Relaxed structures: KNbO3

Biaxial strain was applied to KNbO3 in the (11-20) plane. Positive strain is tensile. The atoms and the rest of the lattice relaxed, so that the only stress is the imposed one.

KNbO3 (R3m), relaxed in HSE06 (our DFT code):
{"group": "R3m", "cell": {"a": 5.671, "c": 6.983}, "sites": [["K", "3a", 0, 0, 0.9997], ["Nb", "3a", 0, 0, 0.4863], ["O", "9b", 0.0038, 0.5019, 0.018]]}

KNbO3 (R3m), relaxed in r2SCAN+D3(BJ) (our DFT code):
{"group": "R3m", "cell": {"a": 5.659, "c": 6.955}, "sites": [["K", "3a", 0, 0, 0.0012], ["Nb", "3a", 0, 0, 0.4896], ["O", "9b", 0.0014, 0.5007, 0.0164]]}

KNbO3 (R3m), relaxed in SCAN+rVV10 (VASP):
{"group": "R3m", "cell": {"a": 5.658, "c": 6.957}, "sites": [["K", "3a", 0, 0, 0.0015], ["Nb", "3a", 0, 0, 0.4885], ["O", "9b", 0.0014, 0.5007, 0.0167]]}

KNbO3 (R3m), -1.5% biaxial strain in the (11-20) plane, relaxed in HSE06 (our DFT code):
{"group": "Cm", "cell": {"a": 5.606, "b": 5.727, "c": 3.957, "beta": 90.29}, "sites": [["K", "2a", 0.5, 0.5, 0.9963], ["Nb", "2a", 0.4858, 0, 0.5043], ["O", "2a", 0.0188, 0.5, 0.9853], ["O", "4b", 0.2677, 0.2463, 0.487]]}

KNbO3 (R3m), -1.5% biaxial strain in the (11-20) plane, relaxed in PBEsol (our DFT code):
{"group": "Cm", "cell": {"a": 5.584, "b": 5.724, "c": 3.944, "beta": 90.15}, "sites": [["K", "2a", 0.0009, 0, 0.9926], ["Nb", "2a", 0.4891, 0, 0.4936], ["O", "2a", 0.019, 0.5, 0.9914], ["O", "4b", 0.2656, 0.2483, 0.4912]]}

KNbO3 (R3m), -1.5% biaxial strain in the (11-20) plane, relaxed in r2SCAN (our DFT code):
{"group": "Cm", "cell": {"a": 5.61, "b": 5.743, "c": 3.962, "beta": 90.22}, "sites": [["K", "2a", 0.0005, 0, 0.9932], ["Nb", "2a", 0.4871, 0, 0.4955], ["O", "2a", 0.0189, 0.5, 0.9904], ["O", "4b", 0.2668, 0.2474, 0.4904]]}

KNbO3 (R3m), -1.5% biaxial strain in the (11-20) plane, relaxed in LDA (Quantum ESPRESSO):
{"group": "Cm", "cell": {"a": 5.52, "b": 5.669, "c": 3.901, "beta": 90.07}, "sites": [["K", "2a", 0.0019, 0, 0.9932], ["Nb", "2a", 0.4924, 0, 0.495], ["O", "2a", 0.0187, 0.5, 0.991], ["O", "4b", 0.2636, 0.2498, 0.4903]]}

KNbO3 (R3m), -1.5% biaxial strain in the (11-20) plane, relaxed in r2SCAN+D3(BJ) (our DFT code):
{"group": "Cm", "cell": {"a": 5.587, "b": 5.722, "c": 3.947, "beta": 90.18}, "sites": [["K", "2a", 0.0012, 0, 0.9947], ["Nb", "2a", 0.4886, 0, 0.5001], ["O", "2a", 0.0186, 0.5, 0.9884], ["O", "4b", 0.2658, 0.248, 0.4883]]}

KNbO3 (R3m), -1.5% biaxial strain in the (11-20) plane, relaxed in SCAN+rVV10 (VASP):
{"group": "Cm", "cell": {"a": 5.589, "b": 5.72, "c": 3.947, "beta": 90.21}, "sites": [["K", "2a", 0.0016, 0, 0.995], ["Nb", "2a", 0.4874, 0, 0.502], ["O", "2a", 0.0191, 0.5, 0.9877], ["O", "4b", 0.266, 0.2482, 0.4876]]}

KNbO3 (R3m), -1.5% biaxial strain in the (11-20) plane, relaxed in WC (SIESTA):
{"group": "Cm", "cell": {"a": 5.578, "b": 5.721, "c": 3.942, "beta": 90.1}, "sites": [["K", "2a", 0.0026, 0, 0.9928], ["Nb", "2a", 0.4922, 0, 0.4941], ["O", "2a", 0.0177, 0.5, 0.9914], ["O", "4b", 0.2638, 0.2492, 0.4908]]}

KNbO3 (R3m), -3% biaxial strain in the (11-20) plane, relaxed in HSE06 (our DFT code):
{"group": "Cm", "cell": {"a": 5.521, "b": 5.788, "c": 3.897, "beta": 90.29}, "sites": [["K", "2a", 0.0004, 0, 0.992], ["Nb", "2a", 0.4853, 0, 0.4925], ["O", "2a", 0.0222, 0.5, 0.992], ["O", "4b", 0.2661, 0.2452, 0.4917]]}

KNbO3 (R3m), -3% biaxial strain in the (11-20) plane, relaxed in PBEsol (our DFT code):
{"group": "Cm", "cell": {"a": 5.499, "b": 5.787, "c": 3.884, "beta": 90.15}, "sites": [["K", "2a", 0.0013, 0, 0.992], ["Nb", "2a", 0.4881, 0, 0.492], ["O", "2a", 0.0228, 0.5, 0.9921], ["O", "4b", 0.264, 0.2473, 0.4919]]}

KNbO3 (R3m), -3% biaxial strain in the (11-20) plane, relaxed in r2SCAN (our DFT code):
{"group": "Cm", "cell": {"a": 5.525, "b": 5.802, "c": 3.901, "beta": 90.22}, "sites": [["K", "2a", 0.0011, 0, 0.992], ["Nb", "2a", 0.4868, 0, 0.4922], ["O", "2a", 0.0221, 0.5, 0.9921], ["O", "4b", 0.265, 0.2465, 0.4918]]}

KNbO3 (R3m), -3% biaxial strain in the (11-20) plane, relaxed in LDA (Quantum ESPRESSO):
{"group": "Cm", "cell": {"a": 5.436, "b": 5.736, "c": 3.842, "beta": 90.07}, "sites": [["K", "2a", 0.002, 0, 0.992], ["Nb", "2a", 0.4905, 0, 0.492], ["O", "2a", 0.0233, 0.5, 0.992], ["O", "4b", 0.2621, 0.2488, 0.492]]}

KNbO3 (R3m), -3% biaxial strain in the (11-20) plane, relaxed in r2SCAN+D3(BJ) (our DFT code):
{"group": "Cm", "cell": {"a": 5.502, "b": 5.784, "c": 3.886, "beta": 90.18}, "sites": [["K", "2a", 0.0016, 0, 0.992], ["Nb", "2a", 0.4878, 0, 0.4921], ["O", "2a", 0.0222, 0.5, 0.9921], ["O", "4b", 0.2643, 0.2471, 0.4919]]}

KNbO3 (R3m), -3% biaxial strain in the (11-20) plane, relaxed in SCAN+rVV10 (VASP):
{"group": "Cm", "cell": {"a": 5.503, "b": 5.783, "c": 3.886, "beta": 90.21}, "sites": [["K", "2a", 0.0017, 0, 0.9917], ["Nb", "2a", 0.4867, 0, 0.4922], ["O", "2a", 0.0227, 0.5, 0.9921], ["O", "4b", 0.2645, 0.247, 0.4919]]}

KNbO3 (R3m), -3% biaxial strain in the (11-20) plane, relaxed in WC (SIESTA):
{"group": "Cm", "cell": {"a": 5.494, "b": 5.785, "c": 3.882, "beta": 90.1}, "sites": [["K", "2a", 0.0026, 0, 0.9919], ["Nb", "2a", 0.491, 0, 0.492], ["O", "2a", 0.0214, 0.5, 0.992], ["O", "4b", 0.2625, 0.2485, 0.492]]}

KNbO3 (R3m), -4.5% biaxial strain in the (11-20) plane, relaxed in HSE06 (our DFT code):
{"group": "Cm", "cell": {"a": 5.435, "b": 5.852, "c": 3.836, "beta": 90.29}, "sites": [["K", "2a", 0.001, 0, 0.9918], ["Nb", "2a", 0.4843, 0, 0.4922], ["O", "2a", 0.0266, 0.5, 0.9922], ["O", "4b", 0.2641, 0.244, 0.4919]]}

KNbO3 (R3m), -4.5% biaxial strain in the (11-20) plane, relaxed in PBEsol (our DFT code):
{"group": "Cm", "cell": {"a": 5.414, "b": 5.858, "c": 3.824, "beta": 90.15}, "sites": [["K", "2a", 0.0016, 0, 0.9919], ["Nb", "2a", 0.486, 0, 0.492], ["O", "2a", 0.0282, 0.5, 0.9921], ["O", "4b", 0.2622, 0.2459, 0.4919]]}

KNbO3 (R3m), -4.5% biaxial strain in the (11-20) plane, relaxed in r2SCAN (our DFT code):
{"group": "Cm", "cell": {"a": 5.439, "b": 5.87, "c": 3.841, "beta": 90.22}, "sites": [["K", "2a", 0.0015, 0, 0.9919], ["Nb", "2a", 0.4854, 0, 0.4921], ["O", "2a", 0.0268, 0.5, 0.9921], ["O", "4b", 0.2632, 0.2452, 0.4919]]}

KNbO3 (R3m), -4.5% biaxial strain in the (11-20) plane, relaxed in LDA (Quantum ESPRESSO):
{"group": "Cm", "cell": {"a": 5.352, "b": 5.81, "c": 3.783, "beta": 90.07}, "sites": [["K", "2a", 0.0021, 0, 0.9919], ["Nb", "2a", 0.4872, 0, 0.492], ["O", "2a", 0.03, 0.5, 0.992], ["O", "4b", 0.2604, 0.2473, 0.492]]}

KNbO3 (R3m), -4.5% biaxial strain in the (11-20) plane, relaxed in r2SCAN+D3(BJ) (our DFT code):
{"group": "Cm", "cell": {"a": 5.417, "b": 5.852, "c": 3.826, "beta": 90.18}, "sites": [["K", "2a", 0.0019, 0, 0.9919], ["Nb", "2a", 0.4859, 0, 0.492], ["O", "2a", 0.0273, 0.5, 0.9921], ["O", "4b", 0.2625, 0.2458, 0.4919]]}

KNbO3 (R3m), -4.5% biaxial strain in the (11-20) plane, relaxed in SCAN+rVV10 (VASP):
{"group": "Cm", "cell": {"a": 5.418, "b": 5.851, "c": 3.826, "beta": 90.21}, "sites": [["K", "2a", 0.002, 0, 0.9917], ["Nb", "2a", 0.4851, 0, 0.4919], ["O", "2a", 0.0275, 0.5, 0.9921], ["O", "4b", 0.2628, 0.2457, 0.4921]]}

KNbO3 (R3m), -4.5% biaxial strain in the (11-20) plane, relaxed in WC (SIESTA):
{"group": "Cm", "cell": {"a": 5.409, "b": 5.857, "c": 3.822, "beta": 90.1}, "sites": [["K", "2a", 0.0027, 0, 0.992], ["Nb", "2a", 0.488, 0, 0.492], ["O", "2a", 0.0273, 0.5, 0.992], ["O", "4b", 0.261, 0.2471, 0.492]]}

KNbO3 (R3m), -4.5% biaxial strain in the (11-20) plane, other dimensions held, relaxed in HSE06 (our DFT code):
{"group": "Cm", "cell": {"a": 5.435, "b": 5.671, "c": 3.836, "beta": 90.29}, "sites": [["K", "2a", 0.0026, 0, 0.9919], ["Nb", "2a", 0.4896, 0, 0.4921], ["O", "2a", 0.0217, 0.5, 0.9921], ["O", "4b", 0.2631, 0.2489, 0.4919]]}

KNbO3 (R3m), -4.5% biaxial strain in the (11-20) plane, other dimensions held, relaxed in PBEsol (our DFT code):
{"group": "Cm", "cell": {"a": 5.414, "b": 5.658, "c": 3.824, "beta": 90.15}, "sites": [["K", "2a", 0.0031, 0, 0.9919], ["Nb", "2a", 0.4911, 0, 0.492], ["O", "2a", 0.0229, 0.5, 0.992], ["O", "4b", 0.2615, 0.2507, 0.492]]}

KNbO3 (R3m), -4.5% biaxial strain in the (11-20) plane, other dimensions held, relaxed in r2SCAN (our DFT code):
{"group": "Cm", "cell": {"a": 5.439, "b": 5.68, "c": 3.841, "beta": 90.22}, "sites": [["K", "2a", 0.0032, 0, 0.9919], ["Nb", "2a", 0.4908, 0, 0.492], ["O", "2a", 0.0216, 0.5, 0.9921], ["O", "4b", 0.2623, 0.2499, 0.4919]]}

KNbO3 (R3m), -4.5% biaxial strain in the (11-20) plane, other dimensions held, relaxed in LDA (Quantum ESPRESSO):
{"group": "Cm", "cell": {"a": 5.352, "b": 5.599, "c": 3.783, "beta": 90.07}, "sites": [["K", "2a", 0.0032, 0, 0.992], ["Nb", "2a", 0.4915, 0, 0.492], ["O", "2a", 0.0245, 0.5, 0.992], ["O", "4b", 0.2604, 0.2519, 0.492]]}

KNbO3 (R3m), -4.5% biaxial strain in the (11-20) plane, other dimensions held, relaxed in r2SCAN+D3(BJ) (our DFT code):
{"group": "Cm", "cell": {"a": 5.417, "b": 5.66, "c": 3.826, "beta": 90.18}, "sites": [["K", "2a", 0.0035, 0, 0.9919], ["Nb", "2a", 0.4912, 0, 0.492], ["O", "2a", 0.022, 0.5, 0.9921], ["O", "4b", 0.2617, 0.2503, 0.4919]]}

KNbO3 (R3m), -4.5% biaxial strain in the (11-20) plane, other dimensions held, relaxed in SCAN+rVV10 (VASP):
{"group": "Cm", "cell": {"a": 5.418, "b": 5.659, "c": 3.826, "beta": 90.21}, "sites": [["K", "2a", 0.0037, 0, 0.9917], ["Nb", "2a", 0.4898, 0, 0.4919], ["O", "2a", 0.0228, 0.5, 0.9921], ["O", "4b", 0.2619, 0.2505, 0.4921]]}

KNbO3 (R3m), -4.5% biaxial strain in the (11-20) plane, other dimensions held, relaxed in WC (SIESTA):
{"group": "Cm", "cell": {"a": 5.409, "b": 5.657, "c": 3.822, "beta": 90.1}, "sites": [["K", "2a", 0.004, 0, 0.992], ["Nb", "2a", 0.4933, 0, 0.4921], ["O", "2a", 0.0216, 0.5, 0.992], ["O", "4b", 0.2606, 0.251, 0.4919]]}
